Relaxed structures: C24H15F6O8PS8

In C24H15F6O8PS8, every P atom was replaced by N, As, Sb or Bi. Each began in the structure of C24H15F6O8PS8, and the atoms and the lattice relaxed within its symmetry.

C24H15F6O8PS8 (P-1), relaxed in HSE06+D3 (VASP):
{"group": "P-1", "cell": {"a": 7.207, "b": 10.203, "c": 10.884, "alpha": 65.68, "beta": 86.96, "gamma": 80.01}, "sites": [["C", "2i", 0.0952, 0.4069, 0.2043], ["C", "2i", 0.12, 0.2631, 0.2178], ["C", "2i", 0.1323, 0.4337, 0.3192], ["C", "2i", 0.1776, 0.1503, 0.3419], ["C", "2i", 0.1863, 0.3219, 0.4424], ["C", "2i", 0.2081, 0.179, 0.4539], ["C", "2i", 0.2671, 0.9018, 0.5398], ["C", "2i", 0.3124, 0.7539, 0.6189], ["C", "2i", 0.3769, 0.4792, 0.7021], ["C", "2i", 0.4095, 0.5058, 0.8102], ["C", "2i", 0.4207, 0.263, 0.9442], ["C", "2i", 0.4903, 0.2355, 0.8225], ["F", "2i", 0.0387, 0.1367, 0.8633], ["F", "2i", 0.1428, 0.8909, 0.952], ["F", "2i", 0.1732, 0.0218, 0.0743], ["H", "1c", 0, 0.5, 0], ["H", "2i", 0.0645, 0.6352, 0.2123], ["H", "2i", 0.09, 0.24, 0.1332], ["H", "2i", 0.206, 0.3449, 0.5289], ["H", "2i", 0.2691, 0.265, 0.9533], ["H", "2i", 0.3588, 0.7633, 0.19], ["H", "2i", 0.459, 0.132, 0.8301], ["H", "2i", 0.4938, 0.1807, 0.0352], ["O", "2i", 0.0371, 0.5225, 0.0948], ["O", "2i", 0.1088, 0.5728, 0.3042], ["O", "2i", 0.3931, 0.3457, 0.7026], ["O", "2i", 0.4594, 0.4012, 0.9332], ["P", "1a", 0, 0, 0], ["S", "2i", 0.2116, 0.968, 0.3711], ["S", "2i", 0.2555, 0.0296, 0.6049], ["S", "2i", 0.3058, 0.6274, 0.5544], ["S", "2i", 0.3733, 0.6861, 0.7866]]}

C24H15F6O8PS8 (P-1), relaxed in r2SCAN+D3(BJ) (our DFT code):
{"group": "P-1", "cell": {"a": 7.123, "b": 9.957, "c": 10.807, "alpha": 66.42, "beta": 85.31, "gamma": 79.78}, "sites": [["C", "2i", 0.0894, 0.4119, 0.2035], ["C", "2i", 0.1143, 0.264, 0.2178], ["C", "2i", 0.128, 0.4428, 0.3167], ["C", "2i", 0.1758, 0.1515, 0.3407], ["C", "2i", 0.1843, 0.3311, 0.4393], ["C", "2i", 0.2083, 0.1845, 0.4512], ["C", "2i", 0.2719, 0.9002, 0.5386], ["C", "2i", 0.3185, 0.7508, 0.6185], ["C", "2i", 0.3819, 0.4689, 0.7073], ["C", "2i", 0.4134, 0.5018, 0.8135], ["C", "2i", 0.4166, 0.2572, 0.9516], ["C", "2i", 0.4928, 0.2226, 0.8318], ["F", "2i", 0.0567, 0.1333, 0.8635], ["F", "2i", 0.1492, 0.8819, 0.9593], ["F", "2i", 0.1668, 0.0223, 0.0798], ["H", "1c", 0, 0.5, 0], ["H", "2i", 0.0564, 0.6466, 0.2109], ["H", "2i", 0.0811, 0.2376, 0.1351], ["H", "2i", 0.2025, 0.3568, 0.5253], ["H", "2i", 0.2625, 0.2628, 0.9593], ["H", "2i", 0.3546, 0.7748, 0.1826], ["H", "2i", 0.4616, 0.1159, 0.8414], ["H", "2i", 0.4844, 0.1763, 0.0442], ["O", "2i", 0.0289, 0.5275, 0.0948], ["O", "2i", 0.1026, 0.5853, 0.3019], ["O", "2i", 0.3971, 0.331, 0.7105], ["O", "2i", 0.4597, 0.3995, 0.9374], ["P", "1a", 0, 0, 0], ["S", "2i", 0.2139, 0.9635, 0.3703], ["S", "2i", 0.2621, 0.0346, 0.6027], ["S", "2i", 0.3144, 0.6159, 0.557], ["S", "2i", 0.3785, 0.6881, 0.7864]]}

C24H15F6O8PS8 (P-1), relaxed in r2SCAN+rVV10 (our DFT code):
{"group": "P-1", "cell": {"a": 7.064, "b": 9.937, "c": 10.759, "alpha": 66.62, "beta": 85.11, "gamma": 79.59}, "sites": [["C", "2i", 0.0897, 0.4111, 0.2041], ["C", "2i", 0.1136, 0.2631, 0.2179], ["C", "2i", 0.1289, 0.4418, 0.318], ["C", "2i", 0.1759, 0.1503, 0.3408], ["C", "2i", 0.1852, 0.3296, 0.4406], ["C", "2i", 0.2092, 0.183, 0.4518], ["C", "2i", 0.2727, 0.8986, 0.5384], ["C", "2i", 0.3196, 0.7491, 0.6183], ["C", "2i", 0.3827, 0.4669, 0.7078], ["C", "2i", 0.4151, 0.5005, 0.814], ["C", "2i", 0.4153, 0.2568, 0.953], ["C", "2i", 0.4925, 0.2204, 0.8332], ["F", "2i", 0.0524, 0.134, 0.8621], ["F", "2i", 0.1506, 0.8828, 0.9568], ["F", "2i", 0.1699, 0.0242, 0.0772], ["H", "1c", 0, 0.5, 0], ["H", "2i", 0.0573, 0.6458, 0.2122], ["H", "2i", 0.0789, 0.2369, 0.1349], ["H", "2i", 0.2036, 0.3551, 0.5274], ["H", "2i", 0.2594, 0.2647, 0.9596], ["H", "2i", 0.3532, 0.778, 0.1811], ["H", "2i", 0.4601, 0.1135, 0.8433], ["H", "2i", 0.4816, 0.1757, 0.0465], ["O", "2i", 0.0292, 0.5272, 0.0954], ["O", "2i", 0.1036, 0.5844, 0.3036], ["O", "2i", 0.397, 0.3286, 0.7114], ["O", "2i", 0.4611, 0.3987, 0.9385], ["P", "1a", 0, 0, 0], ["S", "2i", 0.2142, 0.962, 0.3696], ["S", "2i", 0.2637, 0.0329, 0.6033], ["S", "2i", 0.3151, 0.6135, 0.557], ["S", "2i", 0.3805, 0.6872, 0.7865]]}

C24H15F6O8NS8 (P-1), unstable to distortion according to a learned potential, relaxed in r2SCAN+D3(BJ) (our DFT code):
{"group": "P-1", "cell": {"a": 7.3, "b": 9.517, "c": 10.333, "alpha": 67.55, "beta": 80.71, "gamma": 77.1}, "sites": [["C", "2i", 0.0974, 0.4311, 0.2001], ["C", "2i", 0.1122, 0.2738, 0.2242], ["C", "2i", 0.1394, 0.4761, 0.3105], ["C", "2i", 0.1733, 0.1637, 0.3494], ["C", "2i", 0.1868, 0.3629, 0.4393], ["C", "2i", 0.2069, 0.2075, 0.4594], ["C", "2i", 0.2717, 0.9142, 0.5545], ["C", "2i", 0.3176, 0.7567, 0.6369], ["C", "2i", 0.3832, 0.4635, 0.7153], ["C", "2i", 0.3946, 0.2428, 0.966], ["C", "2i", 0.4027, 0.4981, 0.8299], ["C", "2i", 0.4816, 0.2008, 0.8419], ["F", "2i", 0.0718, 0.1781, 0.867], ["F", "2i", 0.1234, 0.0176, 0.1323], ["F", "2i", 0.214, 0.8937, 0.9443], ["H", "1c", 0, 0.5, 0], ["H", "2i", 0.0552, 0.7061, 0.2066], ["H", "2i", 0.0782, 0.2356, 0.1461], ["H", "2i", 0.2039, 0.3962, 0.5248], ["H", "2i", 0.2425, 0.2544, 0.9729], ["H", "2i", 0.3652, 0.8145, 0.1691], ["H", "2i", 0.4309, 0.099, 0.8484], ["H", "2i", 0.4549, 0.1589, 0.0606], ["N", "1a", 0, 0, 0], ["O", "2i", 0.0473, 0.5405, 0.0843], ["O", "2i", 0.1317, 0.6215, 0.2911], ["O", "2i", 0.4089, 0.3227, 0.7127], ["O", "2i", 0.4392, 0.391, 0.9539], ["S", "2i", 0.2127, 0.9672, 0.3855], ["S", "2i", 0.2634, 0.0595, 0.6148], ["S", "2i", 0.3228, 0.6194, 0.5664], ["S", "2i", 0.3624, 0.6904, 0.809]]}

C24H15F6O8NS8 (P-1), unstable to distortion according to a learned potential, relaxed in r2SCAN+rVV10 (our DFT code):
{"group": "P-1", "cell": {"a": 7.248, "b": 9.496, "c": 10.302, "alpha": 67.62, "beta": 80.39, "gamma": 77.04}, "sites": [["C", "2i", 0.098, 0.4322, 0.1998], ["C", "2i", 0.112, 0.2746, 0.2242], ["C", "2i", 0.1399, 0.4774, 0.3104], ["C", "2i", 0.1731, 0.1644, 0.3496], ["C", "2i", 0.1864, 0.3641, 0.4398], ["C", "2i", 0.2065, 0.2084, 0.4599], ["C", "2i", 0.272, 0.9147, 0.5547], ["C", "2i", 0.3181, 0.7568, 0.637], ["C", "2i", 0.3833, 0.4631, 0.7153], ["C", "2i", 0.3941, 0.2426, 0.9664], ["C", "2i", 0.4034, 0.498, 0.83], ["C", "2i", 0.4825, 0.2002, 0.8418], ["F", "2i", 0.073, 0.1775, 0.8665], ["F", "2i", 0.1216, 0.0185, 0.1322], ["F", "2i", 0.2155, 0.8936, 0.945], ["H", "1c", 0, 0.5, 0], ["H", "2i", 0.0554, 0.7076, 0.2064], ["H", "2i", 0.0775, 0.2361, 0.146], ["H", "2i", 0.2028, 0.3977, 0.5257], ["H", "2i", 0.2407, 0.2548, 0.973], ["H", "2i", 0.3629, 0.8145, 0.1698], ["H", "2i", 0.432, 0.0976, 0.8486], ["H", "2i", 0.4537, 0.1583, 0.0615], ["N", "1a", 0, 0, 0], ["O", "2i", 0.0486, 0.5416, 0.0834], ["O", "2i", 0.133, 0.6232, 0.2907], ["O", "2i", 0.4089, 0.322, 0.7125], ["O", "2i", 0.4399, 0.3908, 0.9543], ["S", "2i", 0.2132, 0.9675, 0.3853], ["S", "2i", 0.2627, 0.0602, 0.6157], ["S", "2i", 0.3227, 0.6193, 0.5662], ["S", "2i", 0.3633, 0.6906, 0.8093]]}

C24H15F6O8AsS8 (P-1), relaxed in HSE06+D3 (VASP):
{"group": "P-1", "cell": {"a": 7.191, "b": 10.428, "c": 10.9, "alpha": 65.11, "beta": 87.46, "gamma": 80.24}, "sites": [["As", "1a", 0, 0, 0], ["C", "2i", 0.0964, 0.4031, 0.2058], ["C", "2i", 0.1199, 0.2629, 0.2177], ["C", "2i", 0.136, 0.4259, 0.322], ["C", "2i", 0.1779, 0.1497, 0.3418], ["C", "2i", 0.1907, 0.3139, 0.4451], ["C", "2i", 0.2104, 0.1746, 0.4551], ["C", "2i", 0.2663, 0.9027, 0.5389], ["C", "2i", 0.3107, 0.7567, 0.617], ["C", "2i", 0.3744, 0.4874, 0.6975], ["C", "2i", 0.4093, 0.5103, 0.8068], ["C", "2i", 0.4214, 0.2706, 0.9391], ["C", "2i", 0.4885, 0.247, 0.8161], ["F", "2i", 0.0308, 0.147, 0.85], ["F", "2i", 0.1429, 0.8861, 0.9421], ["F", "2i", 0.1984, 0.0217, 0.0712], ["H", "1c", 0, 0.5, 0], ["H", "2i", 0.0686, 0.6245, 0.2163], ["H", "2i", 0.0881, 0.2429, 0.132], ["H", "2i", 0.2129, 0.3345, 0.5322], ["H", "2i", 0.2697, 0.2724, 0.9485], ["H", "2i", 0.3604, 0.7517, 0.1964], ["H", "2i", 0.4566, 0.1462, 0.8225], ["H", "2i", 0.4958, 0.188, 0.0299], ["O", "2i", 0.0376, 0.5186, 0.0966], ["O", "2i", 0.1143, 0.5616, 0.3084], ["O", "2i", 0.3901, 0.3576, 0.6964], ["O", "2i", 0.4613, 0.4051, 0.9295], ["S", "2i", 0.2102, 0.9717, 0.3692], ["S", "2i", 0.2582, 0.0254, 0.6058], ["S", "2i", 0.3009, 0.6356, 0.5505], ["S", "2i", 0.3747, 0.6861, 0.7853]]}

C24H15F6O8AsS8 (P-1), relaxed in r2SCAN+D3(BJ) (our DFT code):
{"group": "P-1", "cell": {"a": 7.111, "b": 10.175, "c": 10.806, "alpha": 65.91, "beta": 85.6, "gamma": 79.73}, "sites": [["As", "1a", 0, 0, 0], ["C", "2i", 0.0912, 0.4074, 0.2049], ["C", "2i", 0.115, 0.2632, 0.2174], ["C", "2i", 0.1318, 0.4341, 0.3198], ["C", "2i", 0.1768, 0.1502, 0.3404], ["C", "2i", 0.1888, 0.3219, 0.4422], ["C", "2i", 0.211, 0.1791, 0.4524], ["C", "2i", 0.2713, 0.9, 0.5377], ["C", "2i", 0.3168, 0.7524, 0.6169], ["C", "2i", 0.3789, 0.4757, 0.7038], ["C", "2i", 0.4137, 0.5052, 0.8109], ["C", "2i", 0.4179, 0.2638, 0.9482], ["C", "2i", 0.4906, 0.2325, 0.8268], ["F", "2i", 0.0453, 0.1432, 0.8489], ["F", "2i", 0.1502, 0.8772, 0.9485], ["F", "2i", 0.1935, 0.0237, 0.074], ["H", "1c", 0, 0.5, 0], ["H", "2i", 0.0606, 0.6352, 0.2155], ["H", "2i", 0.0805, 0.2401, 0.1335], ["H", "2i", 0.2096, 0.3449, 0.529], ["H", "2i", 0.2635, 0.2699, 0.9565], ["H", "2i", 0.3565, 0.7653, 0.1884], ["H", "2i", 0.4585, 0.1285, 0.8359], ["H", "2i", 0.4872, 0.1826, 0.0405], ["O", "2i", 0.0304, 0.5232, 0.0966], ["O", "2i", 0.1076, 0.5731, 0.3067], ["O", "2i", 0.3926, 0.3413, 0.7061], ["O", "2i", 0.4621, 0.4026, 0.9348], ["S", "2i", 0.2128, 0.9664, 0.3682], ["S", "2i", 0.2646, 0.0291, 0.6037], ["S", "2i", 0.3087, 0.6226, 0.554], ["S", "2i", 0.3798, 0.6873, 0.7854]]}

C24H15F6O8AsS8 (P-1), relaxed in r2SCAN+rVV10 (our DFT code):
{"group": "P-1", "cell": {"a": 7.068, "b": 10.126, "c": 10.759, "alpha": 66.07, "beta": 85.11, "gamma": 79.62}, "sites": [["As", "1a", 0, 0, 0], ["C", "2i", 0.0907, 0.4078, 0.2051], ["C", "2i", 0.114, 0.2629, 0.2175], ["C", "2i", 0.1318, 0.4349, 0.32], ["C", "2i", 0.1766, 0.1497, 0.3404], ["C", "2i", 0.1891, 0.3226, 0.4425], ["C", "2i", 0.2114, 0.1792, 0.4525], ["C", "2i", 0.2719, 0.8992, 0.5377], ["C", "2i", 0.3179, 0.7512, 0.617], ["C", "2i", 0.3798, 0.4735, 0.7046], ["C", "2i", 0.4152, 0.5039, 0.8115], ["C", "2i", 0.4178, 0.2624, 0.9496], ["C", "2i", 0.4914, 0.2298, 0.8279], ["F", "2i", 0.048, 0.143, 0.8483], ["F", "2i", 0.1524, 0.8761, 0.9487], ["F", "2i", 0.1932, 0.0242, 0.0745], ["H", "1c", 0, 0.5, 0], ["H", "2i", 0.0598, 0.6367, 0.2158], ["H", "2i", 0.0783, 0.2394, 0.1336], ["H", "2i", 0.2097, 0.3458, 0.5298], ["H", "2i", 0.262, 0.2696, 0.958], ["H", "2i", 0.3546, 0.7679, 0.1884], ["H", "2i", 0.4589, 0.125, 0.8375], ["H", "2i", 0.4863, 0.1809, 0.0424], ["O", "2i", 0.0295, 0.5239, 0.0968], ["O", "2i", 0.1075, 0.5746, 0.307], ["O", "2i", 0.3929, 0.3384, 0.7072], ["O", "2i", 0.4639, 0.4016, 0.9357], ["S", "2i", 0.213, 0.9651, 0.368], ["S", "2i", 0.2653, 0.029, 0.604], ["S", "2i", 0.3095, 0.6202, 0.5544], ["S", "2i", 0.3814, 0.6869, 0.7856]]}

C24H15F6O8SbS8 (P-1), relaxed in rVV10 (our DFT code):
{"group": "P-1", "cell": {"a": 7.093, "b": 10.56, "c": 10.715, "alpha": 65.2, "beta": 85.74, "gamma": 80.09}, "sites": [["C", "2i", 0.0952, 0.4066, 0.2085], ["C", "2i", 0.1199, 0.2679, 0.2174], ["C", "2i", 0.1359, 0.4269, 0.328], ["C", "2i", 0.1806, 0.1544, 0.3416], ["C", "2i", 0.1921, 0.3141, 0.4517], ["C", "2i", 0.2135, 0.177, 0.4585], ["C", "2i", 0.2715, 0.9057, 0.5399], ["C", "2i", 0.3141, 0.7609, 0.6171], ["C", "2i", 0.3757, 0.4928, 0.6945], ["C", "2i", 0.4135, 0.5134, 0.807], ["C", "2i", 0.4246, 0.2725, 0.9394], ["C", "2i", 0.4922, 0.2525, 0.8104], ["F", "2i", 0.036, 0.1592, 0.8279], ["F", "2i", 0.1433, 0.8707, 0.93], ["F", "2i", 0.2354, 0.0184, 0.0672], ["H", "1c", 0, 0.5, 0], ["H", "2i", 0.0625, 0.6259, 0.2274], ["H", "2i", 0.086, 0.2498, 0.1295], ["H", "2i", 0.2126, 0.333, 0.5418], ["H", "2i", 0.2695, 0.2745, 0.9521], ["H", "2i", 0.3541, 0.7434, 0.2076], ["H", "2i", 0.4591, 0.1533, 0.8147], ["H", "2i", 0.4995, 0.8094, 0.9699], ["O", "2i", 0.033, 0.5221, 0.0986], ["O", "2i", 0.1127, 0.5609, 0.3194], ["O", "2i", 0.389, 0.3645, 0.6905], ["O", "2i", 0.4667, 0.4072, 0.9312], ["S", "2i", 0.2186, 0.977, 0.3647], ["S", "2i", 0.2625, 0.0267, 0.6122], ["S", "2i", 0.3002, 0.6419, 0.5456], ["S", "2i", 0.3796, 0.6879, 0.79], ["Sb", "1a", 0, 0, 0]]}

C24H15F6O8SbS8 (P-1), relaxed in r2SCAN+D3(BJ) (our DFT code):
{"group": "P-1", "cell": {"a": 7.092, "b": 10.537, "c": 10.775, "alpha": 64.74, "beta": 85.91, "gamma": 79.85}, "sites": [["C", "2i", 0.0939, 0.404, 0.2065], ["C", "2i", 0.1163, 0.2656, 0.2162], ["C", "2i", 0.1373, 0.4235, 0.3245], ["C", "2i", 0.1781, 0.1513, 0.3396], ["C", "2i", 0.1954, 0.3102, 0.4472], ["C", "2i", 0.2149, 0.1732, 0.4547], ["C", "2i", 0.2695, 0.9024, 0.5365], ["C", "2i", 0.3127, 0.7574, 0.6146], ["C", "2i", 0.3737, 0.489, 0.6965], ["C", "2i", 0.4125, 0.5113, 0.8065], ["C", "2i", 0.422, 0.273, 0.9413], ["C", "2i", 0.4892, 0.2504, 0.8153], ["F", "2i", 0.0287, 0.1576, 0.8308], ["F", "2i", 0.1425, 0.8741, 0.9318], ["F", "2i", 0.2302, 0.0211, 0.0632], ["H", "1c", 0, 0.5, 0], ["H", "2i", 0.0654, 0.6212, 0.2232], ["H", "2i", 0.0795, 0.2481, 0.1297], ["H", "2i", 0.2188, 0.3285, 0.536], ["H", "2i", 0.2677, 0.2767, 0.9524], ["H", "2i", 0.358, 0.7461, 0.2021], ["H", "2i", 0.457, 0.1504, 0.8226], ["H", "2i", 0.496, 0.191, 0.0327], ["O", "2i", 0.0321, 0.5199, 0.0979], ["O", "2i", 0.1149, 0.5568, 0.3145], ["O", "2i", 0.3863, 0.3605, 0.6958], ["O", "2i", 0.465, 0.4068, 0.9303], ["S", "2i", 0.2111, 0.9745, 0.3642], ["S", "2i", 0.2673, 0.0225, 0.6063], ["S", "2i", 0.2987, 0.6372, 0.5475], ["S", "2i", 0.3796, 0.6862, 0.7851], ["Sb", "1a", 0, 0, 0]]}

C24H15F6O8SbS8 (P-1), relaxed in r2SCAN+rVV10 (our DFT code):
{"group": "P-1", "cell": {"a": 7.05, "b": 10.493, "c": 10.725, "alpha": 64.81, "beta": 85.32, "gamma": 79.81}, "sites": [["C", "2i", 0.0937, 0.4048, 0.2065], ["C", "2i", 0.1161, 0.2658, 0.2161], ["C", "2i", 0.1367, 0.4247, 0.3247], ["C", "2i", 0.1784, 0.1515, 0.3396], ["C", "2i", 0.1949, 0.3112, 0.4477], ["C", "2i", 0.215, 0.1738, 0.455], ["C", "2i", 0.2701, 0.9021, 0.5367], ["C", "2i", 0.3135, 0.7567, 0.6149], ["C", "2i", 0.3743, 0.4875, 0.6973], ["C", "2i", 0.4132, 0.5104, 0.8073], ["C", "2i", 0.422, 0.2715, 0.9428], ["C", "2i", 0.4902, 0.2485, 0.8159], ["F", "2i", 0.0334, 0.1563, 0.8293], ["F", "2i", 0.1415, 0.8711, 0.9331], ["F", "2i", 0.2322, 0.0199, 0.0626], ["H", "1c", 0, 0.5, 0], ["H", "2i", 0.0633, 0.6229, 0.2235], ["H", "2i", 0.0787, 0.2479, 0.1296], ["H", "2i", 0.2175, 0.3297, 0.5369], ["H", "2i", 0.2664, 0.2753, 0.9545], ["H", "2i", 0.356, 0.7471, 0.2029], ["H", "2i", 0.4581, 0.1478, 0.8238], ["H", "2i", 0.4956, 0.1894, 0.0345], ["O", "2i", 0.0318, 0.5208, 0.0978], ["O", "2i", 0.1132, 0.5585, 0.315], ["O", "2i", 0.3863, 0.3584, 0.6968], ["O", "2i", 0.4655, 0.406, 0.9315], ["S", "2i", 0.212, 0.974, 0.3639], ["S", "2i", 0.2669, 0.0227, 0.6069], ["S", "2i", 0.2995, 0.6356, 0.5479], ["S", "2i", 0.3804, 0.6861, 0.7857], ["Sb", "1a", 0, 0, 0]]}

C24H15F6O8BiS8 (P-1), relaxed in r2SCAN+rVV10 (our DFT code):
{"group": "P-1", "cell": {"a": 7.223, "b": 10.345, "c": 10.427, "alpha": 65.7, "beta": 80.9, "gamma": 77.25}, "sites": [["Bi", "1a", 0, 0, 0], ["C", "2i", 0.1023, 0.415, 0.2063], ["C", "2i", 0.1235, 0.2705, 0.2227], ["C", "2i", 0.144, 0.4444, 0.3226], ["C", "2i", 0.1821, 0.1597, 0.348], ["C", "2i", 0.1954, 0.3321, 0.4485], ["C", "2i", 0.2149, 0.1906, 0.4622], ["C", "2i", 0.2708, 0.9186, 0.5556], ["C", "2i", 0.3114, 0.7686, 0.6346], ["C", "2i", 0.3729, 0.499, 0.6948], ["C", "2i", 0.4035, 0.5155, 0.8139], ["C", "2i", 0.4039, 0.2717, 0.9369], ["C", "2i", 0.4836, 0.2527, 0.8033], ["F", "2i", 0.0709, 0.2098, 0.8233], ["F", "2i", 0.1939, 0.0297, 0.1316], ["F", "2i", 0.2486, 0.8889, 0.9027], ["H", "1c", 0, 0.5, 0], ["H", "2i", 0.0506, 0.6596, 0.2391], ["H", "2i", 0.0939, 0.2443, 0.1386], ["H", "2i", 0.2147, 0.356, 0.5368], ["H", "2i", 0.25, 0.2805, 0.9476], ["H", "2i", 0.363, 0.7504, 0.215], ["H", "2i", 0.4454, 0.157, 0.8024], ["H", "2i", 0.4721, 0.1856, 0.0268], ["O", "2i", 0.0466, 0.5246, 0.0929], ["O", "2i", 0.1349, 0.5767, 0.3133], ["O", "2i", 0.3952, 0.374, 0.6827], ["O", "2i", 0.4474, 0.4055, 0.9338], ["S", "2i", 0.2198, 0.9776, 0.382], ["S", "2i", 0.2696, 0.0474, 0.6179], ["S", "2i", 0.3012, 0.6549, 0.5548], ["S", "2i", 0.3707, 0.6886, 0.8056]]}
